SrAu4In (F-43m)

SrAu4In was built from SrPt4In (F-43m) by replacing Pt by Au.

Method
The geometry is from r2SCAN (our DFT code, 500 eV cutoff) under symmetry constraints. Values from PBEsol (our DFT code) follow a separate relaxation.

Computing times, on virtual CPUs of a shared Intel Xeon server
Method | k-points | One run
r2SCAN (our DFT code) | 8×8×8 | 70 s on 1 CPU
PBEsol (our DFT code) | 8×8×8 | 52 s on 1 CPU
rSCAN (VASP) | 8×8×8 | not given
r2SCAN-L (VASP) | 8×8×8 | not given
HSE06 (our DFT code) | 7×7×7 | 94 s on 6 CPUs
HISS+SOC (our DFT code) | 7×7×7 | 4.3 min on 16 CPUs
One run is the wall time to compute the 6-atom cell from scratch, at fixed geometry with those k-points, plus any analysis of its bands, orbitals and charges, which differs between methods.

The plasma energy is the unscreened one, from the bands' slopes on the Fermi surface, which was sampled on a fine grid of its own, and not on the k-mesh. It is not the plasmon's energy, which is shifted by transitions between bands. Among metals that have been measured, Drude fits to optical data mostly come within 10% of such values for simple and noble metals. They are up to about 40% lower for transition metals and their compounds, and lower still for strongly correlated ones. Spin-orbit coupling can matter with Au: in tests on metals with 5d elements, it lowered the plasma energy by 5% typically and 17% at most. The resistivity is only the part that phonons cause in a perfect, ordered crystal, by the Boltzmann equation with harmonic phonons and no thermal expansion. In tests, half of 74 compounds measured 1.1 to 2 times r2SCAN's value, or 1.2 to 2.1 times PBEsol's, in part from their defects. A quarter measured more, carbides often several times as much, and a few about a third less than was computed. Spin-orbit coupling is left out, and can matter with Au: in tests with Ta, W, Re, Ir and Pt, leaving it out put the resistivity 4 to 36% low. With a mean free path under about 3 nm a real metal's resistivity begins to saturate. That is left out, and may be why PBEsol puts titanium's and vanadium's about 25% high.

Structure
The crystal is cubic (F-43m). Its primitive cell in extended XYZ format, in Å:
6
Lattice="0 3.9987 3.9987 3.9987 0 3.9987 3.9987 3.9987 0" pbc="T T T"
Sr 0 0 0
In 5.998 5.998 5.998
Au 4.995 3.003 4.995
Au 4.995 4.995 3.003
Au 3.003 3.003 3.003
Au 3.003 4.995 4.995

Properties
Property | r2SCAN | PBEsol
Formation energy (eV/atom) | −0.447 | −0.423
Volume per atom (Å³) | 21.31 | 20.65
Resistivity from phonons at 300 K (mean over directions), in μΩ cm | n/a | 62.0
Drude plasma energy (mean over directions), in eV | 4.93 | 4.58

It has no band gap in r2SCAN, and the states at the Fermi level are mainly In p and Au d. It has none in HSE06 or HISS+SOC either.

Stability
At 0 K, r2SCAN finds an imaginary vibration in a supercell of 48 atoms, which may only come from too few k-points, though PBEsol finds no imaginary vibration in a supercell of 48 atoms.